Trigonal InSc2AlO5 from first principles

This crystal was built from CuGa2AlO5 (P3m1; itself made from Ge2Sb2Te5 by substitution) by replacing Ga by Sc, then replacing Cu by In.

Method
VASP relaxed the cell in r2SCAN+rVV10, with PBE PAW potentials (O, Al, Sc_sv, In_d), a 520 eV cutoff, Gaussian smearing of 0.02 eV. That geometry also served for RPA@r2SCAN (VASP). A copy was also relaxed with rev-vdW-DF2 (VASP).

Computing times, on virtual CPUs of a shared Intel Xeon server
Method | k-points | One run
r2SCAN+rVV10 (VASP) | 10×10×2 | 3.9 min on 2 CPUs
rev-vdW-DF2 (VASP) | 10×10×2 | 2 min on 1 CPU
r2SCAN (VASP) | 10×10×2 | 10 min on 1 CPU
HSE06 (VASP) | 5×5×1 | 7.3 min on 2 CPUs
RPA@r2SCAN (VASP) | n/a | 96 min on 16 CPUs
One run is the wall time to compute the 9-atom cell from scratch, at fixed geometry with those k-points, plus any analysis of its bands, orbitals and charges, which differs between methods. The RPA's time for a cell covers about twenty starts of its program, on the primitive cell and several k-meshes, which count as one run.

A machine-learned potential finds that this structure, once disturbed, distorts and gains at least 34 meV per atom. The RPA's numerical error is about 5 meV per atom in a crystal with a clear gap and 15 in one without, or at times three times that, so it doesn't resolve smaller differences. Optical values are for the mean permittivity over polarisations, from direct transitions, broadened by 0.1 eV or more, and lack excitons, local fields and phonons. They have a k-mesh of their own (18×18×4), which can leave them a few per cent off. Free electrons have Gaussian fillings of 0.2 eV here, and an assumed damping of 0.1 eV. In tests on known metals, the reflectance of orange or red light was typically 5 points off, but up to 30 in coloured ones such as copper and gold.

Structure
data_InSc2AlO5
_symmetry_space_group_name_H-M 'P3m1'
_symmetry_Int_Tables_number 156
_cell_length_a 3.106
_cell_length_b 3.106
_cell_length_c 13.982
_cell_angle_alpha 90
_cell_angle_beta 90
_cell_angle_gamma 120
loop_
_atom_site_label
_atom_site_fract_x
_atom_site_fract_y
_atom_site_fract_z
O1 0 0 0.0938
O2 0.6667 0.3333 0.7392
O3 0.3333 0.6667 0.2293
O4 0.3333 0.6667 0.58
O5 0.6667 0.3333 0.3901
Al1 0.6667 0.3333 0.137
In1 0.3333 0.6667 0.8568
Sc1 0 0 0.6396
Sc2 0 0 0.3342

Properties
Method | Formation energy (eV/atom) | Volume per atom (Å³) | Reflectance at 589 nm (%) | Refractive index at 589 nm
r2SCAN+rVV10 | −2.994 | 12.98 | 10.3 | 1.18
rev-vdW-DF2 | −2.891 | 13.21 | 9.9 | 1.51
RPA@r2SCAN | −2.933 | n/a | n/a | n/a

It has no band gap in r2SCAN+rVV10.

Stability
At 0 K, rev-vdW-DF2 finds a vibration that is very soft or unstable.